Relaxed structures: Na2PdH4

In Na2PdH4, a fraction x of the Na atoms was replaced by Ag. Every composition used one cell of 7 atoms with 2 of these sites, and the atoms and the lattice relaxed.

Na2PdH4 (I4/mmm), relaxed in PBE (VASP):
{"group": "I4/mmm", "cell": {"a": 5.332, "c": 6.604}, "sites": [["H", "8h", 0.219, 0.219, 0], ["Na", "4d", 0, 0.5, 0.25], ["Pd", "2a", 0, 0, 0]]}

Ag2PdH4 (I4/mmm), unstable to distortion according to a learned potential, relaxed in PBE (VASP):
{"group": "I4/mmm", "cell": {"a": 5.178, "c": 5.683}, "sites": [["Ag", "4d", 0, 0.5, 0.25], ["H", "8h", 0.2293, 0.2293, 0], ["Pd", "2a", 0, 0, 0]]}
